Relaxed structures: GaP

The outermost plane of P on both faces of a (110) film of GaP was replaced by N, As or Sb. The film has 12 atoms in its cell. They relaxed, at the in-plane lattice that an earlier step gave it.

A (110) film of GaP, about 12 Å thick, relaxed in PBE (VASP):
12
Lattice="5.5037 0 0 0 3.8917 0 0 0 22.7293" pbc="T T F"
P 4.188 0 6.288
Ga 3.048 1.946 6.923
Ga 5.403 0 8.354
P 1.277 1.946 8.464
P 4.054 0 10.356
Ga 2.668 1.946 10.429
Ga 5.42 0 12.301
P 1.302 1.946 12.373
P 4.029 0 14.265
Ga 2.651 1.946 14.375
Ga 0.296 0 15.807
P 1.436 1.946 16.441

A (110) film of GaP, about 12 Å thick, with N for the outermost P, relaxed in PBE (VASP):
12
Lattice="5.5037 0 0 0 3.8917 0 0 0 23.15" pbc="T T F"
N 3.973 0 7.205
Ga 3.277 1.946 7.275
Ga 5.39 0 8.521
P 1.281 1.946 8.576
P 4.067 0 10.589
Ga 2.651 1.946 10.601
Ga 5.403 0 12.549
P 1.315 1.946 12.561
P 4.033 0 14.574
Ga 2.638 1.946 14.629
Ga 0.525 0 15.875
N 1.221 1.946 15.945

A (110) film of GaP, about 12 Å thick, with As for the outermost P, relaxed in PBE (VASP):
12
Lattice="5.5037 0 0 0 3.8917 0 0 0 23.15" pbc="T T F"
As 4.226 0 6.346
Ga 2.997 1.946 7.096
Ga 5.403 0 8.566
P 1.279 1.946 8.691
P 4.057 0 10.564
Ga 2.676 1.946 10.644
Ga 5.428 0 12.506
P 1.305 1.946 12.586
P 4.031 0 14.459
Ga 2.651 1.946 14.584
Ga 0.246 0 16.054
As 1.474 1.946 16.804

A (110) film of GaP, about 12 Å thick, with Sb for the outermost P, relaxed in PBE (VASP):
12
Lattice="5.5037 0 0 0 3.8917 0 0 0 23.15" pbc="T T F"
Sb 4.282 0 6.089
Ga 2.903 1.946 7.047
Ga 5.409 0 8.559
P 1.283 1.946 8.722
P 4.068 0 10.556
Ga 2.695 1.946 10.656
Ga 5.447 0 12.494
P 1.316 1.946 12.594
P 4.035 0 14.428
Ga 2.657 1.946 14.591
Ga 0.151 0 16.103
Sb 1.53 1.946 17.061
